Sc6AlN7 (Immm)

Sc6AlN7 was modelled from Sc6InN7 (Immm; itself made from ScN by substitution) by replacing In by Al.

VASP relaxed the cell in PBE, with PBE PAW potentials (N, Al, Sc_sv), a 520 eV cutoff, Gaussian smearing of 0.02 eV. A copy was also relaxed with the machine-learned potential SevenNet-0+D3(BJ).

Computing times, on virtual CPUs of a shared server
Method | k-points | One run
PBE (VASP) | 7×7×7 | 5.3 min on 2 CPUs
SevenNet-0+D3(BJ) | n/a | under 1 s on 1 CPU
One run is the wall time to compute the 14-atom cell from scratch, at fixed geometry with those k-points, plus any analysis of its bands, orbitals and charges, which differs between methods.

Property | PBE | SevenNet-0+D3(BJ)
Band gap (eV) | 0.16 | n/a
Formation energy (eV/atom) | −1.765 | −1.989
Volume per atom (Å³) | 11.14 | 10.76
Bulk modulus (GPa) | n/a | 218

A sample of this composition has been made, with a cell that fits Fm-3m (Höglund et al., 2009).

At 0 K, SevenNet-0+D3(BJ) finds it unstable, with imaginary vibration at the zone centre (down to 65i cm⁻¹).

Orthorhombic, Immm (No. 71), with a = 3.150 Å, b = 4.494 Å, c = 22.039 Å
N 4j (1/2, 0, 0.2129), 4j (0, 1/2, 0.1418), 4j (1/2, 0, 0.0656), 2d (0, 1/2, 0)
Sc 4i (0, 0, 0.2862), 4i (0, 0, 0.1403), 4i (0, 0, 0.4310)
Al 2a (0, 0, 0)

Sc has 6 N at 2.19 to 2.28 Å; Al has 6 N at 2.14 to 2.25 Å.